Relaxed structures: AlIn3As4

Shear strain was applied to AlIn3As4 between [110] and [001]. The strain is the decrease of the right angle between them, in hundredths of a radian. Only the atoms relaxed in the strained cells.

AlIn3As4 (P-43m), relaxed in PBE (GPAW):
{"group": "P-43m", "cell": {"a": 6.056}, "sites": [["Al", "1a", 0, 0, 0], ["As", "4e", 0.2393, 0.2393, 0.2393], ["In", "3c", 0, 0.5, 0.5]]}

AlIn3As4 (P-43m), +1.5% shear strain between [110] and [001], relaxed in PBE (GPAW):
{"group": "Cm", "cell": {"a": 8.565, "b": 8.564, "c": 6.056, "beta": 90.86}, "sites": [["Al", "2a", 0.0007, 0, 0.0003], ["As", "2a", 0.2383, 0, 0.7606], ["As", "2a", 0.26, 0.5, 0.7607], ["As", "4b", 0.4991, 0.2606, 0.2392], ["In", "2a", 0.0009, 0.5, 0.9998], ["In", "4b", 0.2509, 0.2499, 0.5]]}

AlIn3As4 (P-43m), +3% shear strain between [110] and [001], relaxed in PBE (GPAW):
{"group": "Cm", "cell": {"a": 8.565, "b": 8.564, "c": 6.057, "beta": 91.72}, "sites": [["Al", "2a", 0.0012, 0, 0.0006], ["As", "2a", 0.2374, 0, 0.7606], ["As", "2a", 0.2591, 0.5, 0.7604], ["As", "4b", 0.4983, 0.2605, 0.2392], ["In", "2a", 0.0018, 0.5, 0.9997], ["In", "4b", 0.252, 0.2498, 0.5001]]}

AlIn3As4 (P-43m), +4.5% shear strain between [110] and [001], relaxed in PBE (GPAW):
{"group": "Cm", "cell": {"a": 8.566, "b": 8.564, "c": 6.057, "beta": 92.58}, "sites": [["Al", "2a", 0.0015, 0, 0.0007], ["As", "2a", 0.2364, 0, 0.7607], ["As", "2a", 0.2582, 0.5, 0.76], ["As", "4b", 0.4976, 0.2605, 0.2391], ["In", "2a", 0.0027, 0.5, 0.9998], ["In", "4b", 0.253, 0.2496, 0.5003]]}
